Mg2Cd2Zn3S7 (R3m)

This crystal was modelled from Mg2Cd2Zn3O7 (R3m; itself made from ZnO by substitution) by replacing O by S.

VASP relaxed the cell in PBE, with PBE PAW potentials (Mg, S, Zn, Cd), a 520 eV cutoff, Gaussian smearing of 0.02 eV. A copy was also relaxed with the machine-learned potential SevenNet-0+D3(BJ).

Computing times, on virtual CPUs of a shared server
Method | k-points | One run
PBE (VASP) | 7×7×7 | 2.6 min on 8 CPUs
SevenNet-0+D3(BJ) | n/a | under 1 s on 1 CPU
One run is the wall time to compute the 14-atom cell from scratch, at fixed geometry with those k-points, plus any analysis of its bands, orbitals and charges, which differs between methods.

The formation energy's elemental references include the S8 molecule.

The crystal is trigonal, R3m (No. 160, hexagonal axes), with a = 3.993 Å, c = 68.946 Å. Its sites are S 3a (0, 0, 0.6788), 3a (0, 0, 0.3932), 3a (0, 0, 0.1046), 3a (0, 0, 0.8231), 3a (0, 0, 0.5343), 3a (0, 0, 0.2528), 3a (0, 0, 0.9641); Mg 3a (0, 0, 0.9999), 3a (0, 0, 0.7145); Zn 3a (0, 0, 0.4273), 3a (0, 0, 0.8572), 3a (0, 0, 0.2869); Cd 3a (0, 0, 0.1417), 3a (0, 0, 0.5715). Mg has 4 S at 2.45 to 2.46 Å; Zn has 4 S at 2.35 to 2.42 Å; Cd has 4 S at 2.52 to 2.56 Å.

At 0 K, SevenNet-0+D3(BJ) finds no imaginary vibration in a supercell of 56 atoms.

Property | Method and value
Band gap (eV) | PBE gives 1.51
Formation energy (eV/atom) | PBE gives −0.908, SevenNet-0+D3(BJ) gives −0.974
Volume per atom (Å³) | PBE gives 22.66, SevenNet-0+D3(BJ) gives 21.82
Bulk modulus (GPa) | SevenNet-0+D3(BJ) gives 64
Harmonic-mean electron mass (m_e) | PBE gives 0.187
Harmonic-mean hole mass (m_e) | PBE gives 0.54

In PBE the gap is direct; the valence edge is mainly S p; the conduction edge is mainly S s and Zn s.